Crystal record: MoNb3S4Se4 (P3m1)

This crystal was built from TaW3S4Se4 (P3m1; itself made from WS2 by substitution) by replacing W by Nb, then replacing Ta by Mo.

Method
Structure relaxed by PBE+D3(BJ) in the program VASP.

Computing times, on virtual CPUs of a shared server
Method | k-points | One run
PBE+D3(BJ) (VASP) | 11×11×1 | not given
r2SCAN (GPAW) | 11×11×1 | 32 min on 8 CPUs
One run is the wall time to compute the 12-atom cell from scratch, at fixed geometry with those k-points, plus any analysis of its bands, orbitals and charges, which differs between methods.

The density of states is a broadened average over interpolated bands, and can be 20% or more from the value at the Fermi level itself. The orbitals' densities at the program's own Fermi level add up to more than the PBE+D3(BJ) density of states. Two such values in three are over 10% too low, and some by half. The formation energy's elemental references include the S8 molecule. The spins were started parallel, and another order may lie lower.

Structure
The crystal is trigonal (P3m1). Its primitive cell in POSCAR format:
MoNb3S4Se4
1.0
-1.6606 2.8762 0
-1.6606 -2.8762 0
0 0 24.6404
S Se Mo Nb
4 4 1 3
Direct
0.6667 0.3333 0.0576
0.6667 0.3333 0.5635
0.3333 0.6667 0.9412
0.6667 0.3333 0.6898
0.3333 0.6667 0.3066
0.3333 0.6667 0.4464
0.6667 0.3333 0.186
0.3333 0.6667 0.8082
0.3333 0.6667 0.118
0.6667 0.3333 0.3767
0.3333 0.6667 0.6267
0.6667 0.3333 0.8792

Properties
Property | PBE+D3(BJ)
Formation energy (eV/atom) | −0.948
Spin moment per atom (μB) | 0.02
Volume per atom (Å³) | 19.61
Density of states within 0.4 eV of E_F (states/eV per atom) | 0.55

It has no band gap in PBE+D3(BJ), and the states at the Fermi level are mainly Nb d.